Relaxed structures: TiSb2

One point defect at a time was put into TiSb2: Ti vacancy; Sb vacancy; Ti interstitial. The perfect cell has 24 atoms. Its lattice was held, and the atoms relaxed.

TiSb2 (I4/mcm), relaxed in LDA (CP2K):
{"group": "I4/mcm", "cell": {"a": 6.609, "c": 5.69}, "sites": [["Sb", "8h", 0.1528, 0.3472, 0], ["Ti", "4a", 0, 0, 0.25]]}

A neutral Ti vacancy in TiSb2 (I4/mcm), 24-atom cell, relaxed in r2SCAN (VASP):
{"group": "I422", "cell": {"a": 9.478, "c": 11.599}, "sites": [["Sb", "16k", 0.0937, 0.2529, 0.1316], ["Sb", "16k", 0.0997, 0.2505, 0.623], ["Ti", "2b", 0, 0, 0.5], ["Ti", "4c", 0, 0.5, 0], ["Ti", "4d", 0, 0.5, 0.25], ["Ti", "4e", 0, 0, 0.2459]]}

A neutral Ti vacancy in TiSb2 (I4/mcm), 24-atom cell, relaxed in PBEsol (Quantum ESPRESSO):
{"group": "I422", "cell": {"a": 9.392, "c": 11.423}, "sites": [["Sb", "16k", 0.0923, 0.2517, 0.1292], ["Sb", "16k", 0.098, 0.2503, 0.6237], ["Ti", "2b", 0, 0, 0.5], ["Ti", "4c", 0, 0.5, 0], ["Ti", "4d", 0, 0.5, 0.25], ["Ti", "4e", 0, 0, 0.2465]]}

A neutral Ti vacancy in TiSb2 (I4/mcm), 24-atom cell, relaxed in LDA (CP2K):
{"group": "I422", "cell": {"a": 9.346, "c": 11.38}, "sites": [["Sb", "16k", 0.0921, 0.2517, 0.1295], ["Sb", "16k", 0.0983, 0.2503, 0.6234], ["Ti", "2b", 0, 0, 0.5], ["Ti", "4c", 0, 0.5, 0], ["Ti", "4d", 0, 0.5, 0.25], ["Ti", "4e", 0, 0, 0.2464]]}

A neutral Sb vacancy in TiSb2 (I4/mcm), 24-atom cell, relaxed in r2SCAN (VASP):
{"group": "Imm2", "cell": {"a": 9.478, "b": 11.599, "c": 9.478}, "sites": [["Sb", "2a", 0, 0, 0.6491], ["Sb", "2b", 0, 0.5, 0.3465], ["Sb", "2b", 0, 0.5, 0.6503], ["Sb", "4c", 0.1513, 0, 0.0056], ["Sb", "4c", 0.1574, 0.5, 0.9928], ["Sb", "4d", 0, 0.2404, 0.1597], ["Sb", "4d", 0, 0.2456, 0.8521], ["Sb", "8e", 0.1512, 0.2461, 0.4985], ["Ti", "8e", 0.2432, 0.3701, 0.7475], ["Ti", "8e", 0.2485, 0.1219, 0.7507]]}

A neutral Sb vacancy in TiSb2 (I4/mcm), 24-atom cell, relaxed in PBEsol (Quantum ESPRESSO):
{"group": "Imm2", "cell": {"a": 9.392, "b": 11.423, "c": 9.392}, "sites": [["Sb", "2a", 0, 0, 0.6479], ["Sb", "2b", 0, 0.5, 0.3448], ["Sb", "2b", 0, 0.5, 0.6518], ["Sb", "4c", 0.1525, 0, 0.0047], ["Sb", "4c", 0.1581, 0.5, 0.9941], ["Sb", "4d", 0, 0.2407, 0.1606], ["Sb", "4d", 0, 0.2464, 0.8502], ["Sb", "8e", 0.1525, 0.2477, 0.4991], ["Ti", "8e", 0.2445, 0.3711, 0.7483], ["Ti", "8e", 0.2487, 0.1227, 0.75]]}

A neutral Sb vacancy in TiSb2 (I4/mcm), 24-atom cell, relaxed in LDA (CP2K):
{"group": "Imm2", "cell": {"a": 9.346, "b": 11.38, "c": 9.346}, "sites": [["Sb", "2a", 0, 0, 0.6509], ["Sb", "2b", 0, 0.5, 0.3443], ["Sb", "2b", 0, 0.5, 0.6506], ["Sb", "4c", 0.1524, 0, 0.0059], ["Sb", "4c", 0.1588, 0.5, 0.9932], ["Sb", "4d", 0, 0.2398, 0.1608], ["Sb", "4d", 0, 0.2464, 0.8507], ["Sb", "8e", 0.1522, 0.2459, 0.4985], ["Ti", "8e", 0.2434, 0.3705, 0.7475], ["Ti", "8e", 0.2487, 0.1223, 0.7504]]}

A neutral Ti interstitial in TiSb2 (I4/mcm), 24-atom cell, relaxed in r2SCAN (VASP):
25
Lattice="6.7016 0 5.7994 0 6.7016 -5.7994 -6.7016 0 5.7994" pbc="T T T"
Ti -0.024 6.679 -4.317
Ti 0.098 6.695 -1.457
Sb 0.58 2.771 0.029
Sb -1.307 4.658 0.032
Sb -4.461 5.287 0.031
Sb 2.379 5.657 0.031
Ti -3.345 3.253 1.52
Ti 3.373 3.375 1.483
Ti 0.098 6.696 1.52
Sb 2.357 0.993 2.816
Sb -0.993 2.297 2.943
Sb -5.648 4.344 2.919
Sb 1.053 4.344 2.943
Sb 4.373 5.68 2.895
Sb -4.344 0.993 3.046
Sb -2.329 5.68 2.967
Ti 3.357 3.253 4.342
Ti -3.329 3.375 4.379
Ti -0.025 6.68 4.379
Sb 4.395 0.972 5.831
Ti -4.429 1.078 5.83
Sb -1.936 1.11 5.83
Sb 1.087 2.264 5.83
Sb -0.976 4.327 5.83
Sb -0.993 2.297 8.718

A neutral Ti interstitial in TiSb2 (I4/mcm), 24-atom cell, relaxed in PBEsol (Quantum ESPRESSO):
25
Lattice="6.6411 0 5.7117 0 6.6411 -5.7117 -6.6411 0 5.7117" pbc="T T T"
Ti -0.011 6.62 -4.255
Ti 0.097 6.63 -1.436
Sb 0.559 2.761 0.026
Sb -1.317 4.638 0.033
Sb -4.428 5.238 0.03
Sb 2.348 5.598 0.031
Ti -3.309 3.223 1.498
Ti 3.342 3.331 1.456
Ti 0.098 6.63 1.498
Sb 2.33 0.99 2.789
Sb 4.342 5.62 2.846
Sb -0.99 2.267 2.898
Sb -5.587 4.311 2.874
Sb 1.053 4.311 2.898
Sb -2.299 5.62 2.928
Sb -4.311 0.99 2.985
Ti 3.332 3.223 4.275
Ti -3.299 3.331 4.317
Ti -0.011 6.62 4.317
Sb 4.364 0.972 5.743
Ti -4.399 1.078 5.744
Sb -1.918 1.107 5.742
Sb 1.087 2.234 5.742
Sb -0.974 4.294 5.742
Sb -0.99 2.266 8.586

A neutral Ti interstitial in TiSb2 (I4/mcm), 24-atom cell, relaxed in LDA (CP2K):
25
Lattice="6.6088 0 5.6899 0 6.6088 -5.6899 -6.6088 0 5.6899" pbc="T T T"
Ti -0.016 6.589 -4.237
Ti 0.098 6.599 -1.434
Sb 0.562 2.742 0.033
Sb -1.303 4.608 0.03
Sb -4.405 5.211 0.03
Sb 2.337 5.571 0.03
Ti -3.295 3.206 1.495
Ti 3.324 3.32 1.452
Ti 0.098 6.599 1.495
Sb 2.322 0.983 2.77
Sb 4.319 5.594 2.838
Sb -0.986 2.258 2.884
Sb -5.563 4.29 2.867
Sb 1.046 4.29 2.884
Sb -2.29 5.594 2.913
Sb -4.288 0.983 2.98
Ti 3.314 3.206 4.256
Ti -3.284 3.32 4.298
Ti -0.016 6.589 4.298
Sb 4.342 0.967 5.72
Ti -4.371 1.067 5.72
Sb -1.907 1.1 5.72
Sb 1.081 2.223 5.72
Sb -0.971 4.275 5.721
Sb -0.986 2.259 8.557
